Relaxed structures from a DFT study of Cd on La's site in La2O3 (P-3m1)

They can include metastable forms and reference structures, such as a clean host or a free molecule. Learned potentials proposed many of the starting structures, and made any amorphous part.

A periodic cell (CdLa23O36, charge -3), relaxed in DD-RSH-CAM:
60
Lattice="7.8705 0 -6.1266 -3.9353 6.8161 -6.1266 3.9353 6.8161 6.1266" pbc="T T T"
O 1.939 5.642 -8.328
O 5.961 5.66 -8.211
La 1.911 7.895 -7.67
La 5.982 7.934 -7.669
La 3.927 4.511 -7.624
O 3.936 9.089 -7.548
O 5.4 3.467 -6.168
O -0.007 6.745 -6.175
O 3.855 6.564 -6.046
O 6.163 10.28 -6.044
Cd 7.871 2.272 -4.938
La 3.938 9.085 -4.801
La 3.944 2.241 -4.563
La 5.83 5.598 -4.619
La -1.943 5.7 -4.564
La 1.96 5.693 -4.633
La 7.865 9.075 -4.633
La -0.033 9.189 -4.619
La 6.011 12.475 -4.617
O 5.858 7.921 -4.088
O 1.967 8.008 -4.089
O 3.987 11.333 -4.091
O 5.781 1.044 -3.854
O 0.015 4.525 -3.926
O 3.877 4.502 -3.888
O 7.852 4.698 -3.854
O -1.821 7.887 -3.854
O 7.937 11.329 -3.888
O 3.937 9.088 -2.31
O 0.001 2.271 -2.215
O 5.886 5.725 -2.201
O 1.918 5.753 -2.244
O 7.834 9.01 -2.242
O 0.05 9.08 -2.202
O 2.056 12.503 -2.243
O 3.887 2.233 -2.083
O 9.831 5.741 -2.083
La 2.001 7.98 -1.578
La 5.865 7.964 -1.578
La 3.946 11.318 -1.58
La 1.923 1.077 -1.481
La 0.074 4.533 -1.481
La 3.914 4.572 -1.496
La 7.851 4.623 -1.544
La 9.811 8.019 -1.48
La 0.035 11.365 -1.498
O 3.958 6.928 -0.06
O 2.056 10.149 -0.061
O 5.797 10.187 -0.061
O 2.269 3.817 -0.047
O 0.064 6.843 -0.047
O 7.818 6.859 -0.047
O 0.202 13.161 -0.04
O 5.727 3.603 0.079
La 5.921 5.681 1.495
La 3.937 9.088 1.509
La 1.938 5.688 1.564
O 3.931 4.615 2.236
O 5.882 7.949 2.2
O 1.977 7.972 2.201

A periodic cell (CdLa23O36, net moment 1 μB), relaxed in DD-RSH-CAM:
60
Lattice="7.8705 0 -6.1266 -3.9353 6.8161 -6.1266 3.9353 6.8161 6.1266" pbc="T T T"
O 1.915 5.686 -8.321
O 5.955 5.701 -8.313
O 3.948 9.113 -7.975
La 3.949 4.544 -7.654
La 1.988 7.917 -7.646
La 5.903 7.91 -7.63
O 5.699 3.491 -6.293
O 3.917 6.713 -6.141
O -0.019 6.826 -6.115
O 6.017 10.302 -6.081
La 4.014 2.252 -4.63
La 5.908 5.644 -4.612
La -1.913 5.669 -4.559
La 1.98 5.654 -4.603
La -0.047 9.094 -4.643
La 3.898 9.084 -4.641
La 7.855 9.098 -4.62
La 5.872 12.464 -4.571
Cd 7.893 2.32 -4.2
O 6.058 1.142 -4.045
O 3.943 4.517 -3.959
O 7.896 4.481 -3.97
O 1.955 7.948 -4.002
O 5.864 7.945 -4.021
O -2.079 7.962 -4.006
O 3.904 11.351 -3.968
O 7.896 11.394 -3.961
O 0.007 4.512 -3.939
O 4.022 2.224 -2.233
O 1.961 5.694 -2.197
O 5.943 5.7 -2.197
O -0.032 9.045 -2.199
O 3.91 9.078 -2.216
O 7.827 9.073 -2.225
O 0.015 2.248 -2.148
O 9.854 5.718 -2.138
O 1.925 12.521 -2.139
La 1.961 7.931 -1.55
La 5.877 7.966 -1.557
La -0.012 11.264 -1.554
La 2.039 1.2 -1.54
La 0.026 4.501 -1.475
La 3.942 4.522 -1.525
La 7.883 4.605 -1.493
La 9.796 8.038 -1.531
La 3.901 11.346 -1.524
O 2.192 3.471 -0.18
O 0.019 13.533 -0.088
O 0.02 6.789 0.013
O 3.945 6.83 0.016
O 7.886 6.827 0.007
O 1.951 10.209 -0.046
O 5.857 10.215 -0.04
O 5.803 3.474 0.052
La 1.963 5.684 1.545
La 5.868 5.682 1.538
La 3.957 9.069 1.527
O 3.906 4.532 2.204
O 1.967 7.963 2.179
O 5.938 7.974 2.173

A periodic cell (CdLa23O36, charge +2, atomic moments summing to 0.9 μB), relaxed in r2SCAN:
60
Lattice="7.8705 0 -6.1266 -3.9353 6.8161 -6.1266 3.9353 6.8161 6.1266" pbc="T T T"
O 3.923 9.462 -8.476
O 5.92 5.686 -8.295
O 1.973 5.697 -8.197
La 5.848 7.927 -7.718
La 3.929 4.543 -7.628
La 1.878 7.981 -7.576
O 0.014 6.917 -6.188
O 4.007 7.012 -6.203
O 5.83 10.24 -6.177
O 6.104 3.389 -6.08
O 7.871 6.555 -5.952
Cd 7.748 1.932 -5.045
La 4.013 2.282 -4.609
La -1.988 5.68 -4.62
La 1.95 5.715 -4.62
La 5.899 5.745 -4.634
La -0.109 9.087 -4.609
La 3.932 9.108 -4.578
La 7.893 9.098 -4.626
La 5.937 12.573 -4.491
O 3.965 4.614 -4.065
O 0 4.576 -4.036
O -2.128 7.968 -4.005
O 1.931 7.999 -3.977
O 5.909 7.981 -3.954
O 3.937 11.412 -3.962
O 7.863 11.37 -3.938
O 5.964 1.16 -3.821
O 7.933 3.524 -3.359
O 9.687 5.652 -2.291
O 0.028 2.273 -2.233
O 3.935 2.314 -2.197
O 1.99 5.72 -2.222
O 6.04 5.695 -2.245
O 7.908 9.12 -2.19
O -0.062 8.999 -2.119
O 3.926 9.087 -2.133
O 1.932 12.511 -2.124
La 9.873 7.943 -1.59
La 1.979 1.169 -1.526
La 0.04 4.512 -1.506
La 3.97 4.578 -1.548
La 1.969 7.971 -1.541
La 5.941 8.013 -1.518
La -0.078 11.351 -1.489
La 3.905 11.369 -1.49
La 7.872 4.775 -1.096
O 2.058 3.561 -0.065
O 11.684 6.755 -0.112
O 5.933 10.186 -0.051
O 5.931 3.438 -0.048
O 7.942 6.913 0.01
O 1.895 10.251 -0.019
O 3.93 6.707 0.065
La 2.046 5.687 1.437
La 3.976 9.102 1.484
La 5.836 5.693 1.614
O 1.994 7.955 2.093
O 3.924 4.509 2.242
O 5.948 7.96 2.16

A periodic cell (CdLa23O36, charge +2, atomic moments summing to 0.9 μB), relaxed in r2SCAN:
60
Lattice="7.8705 0 -6.1266 -3.9353 6.8161 -6.1266 3.9353 6.8161 6.1266" pbc="T T T"
O 3.62 8.861 -8.519
O 1.891 5.761 -8.361
O 5.863 5.65 -8.331
La 3.886 4.546 -7.673
La 5.908 7.857 -7.59
La 1.79 7.834 -7.252
O 5.729 3.418 -6.199
O 3.91 6.812 -6.163
O 7.77 6.781 -6.179
O 2.015 10.15 -6.192
O 5.687 10.161 -6.226
O 7.78 0.204 -6.053
O 2.077 3.447 -6.059
O -0.106 6.829 -6.123
Cd 8.214 2.34 -5.012
La 3.907 2.343 -4.668
La 5.953 5.598 -4.605
La -2.011 5.729 -4.611
La 7.848 9.05 -4.627
La 3.932 9.081 -4.582
La 5.852 12.488 -4.617
La 1.985 5.622 -4.521
La -0.072 9.076 -4.508
O 7.794 11.351 -4.07
O 7.941 4.405 -4.019
O -0.03 4.571 -3.969
O 1.931 7.933 -3.969
O 5.883 7.898 -3.964
O 3.971 4.565 -3.873
O 3.904 11.363 -3.949
O -1.999 7.983 -3.843
O 6.676 1.68 -3.421
O 4.016 2.179 -2.259
O -0.017 2.298 -2.233
O 9.827 5.681 -2.162
O 7.829 9.085 -2.227
O 1.91 12.518 -2.176
O 1.971 5.653 -2.122
O 6.014 5.67 -2.112
O -0.019 9.08 -2.091
O 3.942 9.087 -2.13
La 1.958 1.182 -1.577
La 7.912 4.471 -1.611
La -0.032 4.538 -1.523
La 3.98 4.502 -1.48
La 1.974 7.928 -1.49
La 5.892 7.95 -1.535
La 9.836 8.005 -1.502
La -0.004 11.336 -1.504
La 3.86 11.369 -1.509
O 2.06 3.334 -0.105
O 1.966 10.259 -0.053
O 3.957 6.755 -0.014
O 8.116 6.974 0.201
La 1.988 5.666 1.509
La 5.885 5.709 1.506
La 3.905 9.112 1.482
O 1.942 7.935 2.095
O 5.889 7.978 2.111
O 3.942 4.527 2.188
